ScBi3Se4Cl4 (Cm)

This crystal was modelled from BiSeBr (P63mc) by replacing Br by Cl, then replacing 25% of the Bi by Sc in an ordered pattern.

Method
We optimised the atoms and lattice with plane-wave r2SCAN+D3(BJ) in our DFT code, keeping the symmetry. For comparison we relaxed it with the hybrid HSE06+D3(BJ) (our DFT code) and rVV10 (our DFT code).

Computing times, on virtual CPUs of a shared AMD EPYC server
Method | k-points | One run
r2SCAN+D3(BJ) (our DFT code) | 7×7×7 | 3.5 min on 2 CPUs
rVV10 (our DFT code) | 7×7×7 | 2.5 min on 2 CPUs
mBEEF (VASP) | 7×7×7 | not given
r2SCAN+D3(BJ)-ATM (our DFT code) | 7×7×7 | 2.3 min on 2 CPUs
HSE06+D3(BJ) (our DFT code) | 4×4×4 | 1.8 min on 4 CPUs
One run is the wall time to compute the 12-atom cell from scratch, at fixed geometry with those k-points, plus any analysis of its bands, orbitals and charges, which differs between methods. Semilocal runs correct the energies, forces and stresses of HSE06+D3(BJ) (our DFT code) for a coarse k-mesh, and a single run's time leaves them out.

Spin-orbit coupling is left out of the properties listed below, though the crystal holds Bi. HSE06+D3(BJ) (our DFT code): In tests on layered crystals, this functional made a layer's own lattice about 1% too small, and put the layers about 3% too close. The HSE06+D3(BJ) k-mesh is coarse, which can put its gap about 0.05 eV off.

Properties
Property | r2SCAN+D3(BJ) | HSE06+D3(BJ) | rVV10
Band gap (eV) | 1.92 | 2.24 | 1.43
Formation energy (eV/atom) | −1.140 | −1.075 | −1.051
Volume per atom (Å³) | 28.84 | 27.45 | 29.28
Bulk modulus (GPa) | n/a | n/a | 26

In r2SCAN+D3(BJ) the valence edge is mainly Se p; the conduction edge is mainly Bi p.

Stability
At 0 K, r2SCAN+D3(BJ) finds no imaginary vibration at the zone centre. Its r2SCAN+D3(BJ) energy of mixing from BiSeCl and ScSeCl in the P63mc structure is −7 meV/atom.

Structure
{"space_group": "Cm (No. 8)", "abc_angstrom": [25.385, 3.988, 7.086], "angles": [90, 105.26, 90], "sites": [["Se", "2a", 0.3122, 0, 0.9659], ["Se", "2a", 0.8128, 0, 0.4722], ["Se", "2a", 0.5565, 0, 0.9061], ["Se", "2a", 0.056, 0, 0.384], ["Cl", "2a", 0.9375, 0, 0.9843], ["Cl", "2a", 0.43, 0, 0.381], ["Cl", "2a", 0.6764, 0, 0.6848], ["Cl", "2a", 0.1761, 0, 0.1772], ["Sc", "2a", 0.4951, 0, 0.176], ["Bi", "2a", 0.0005, 0, 0.6648], ["Bi", "2a", 0.7481, 0, 0.0764], ["Bi", "2a", 0.2472, 0, 0.5759]]}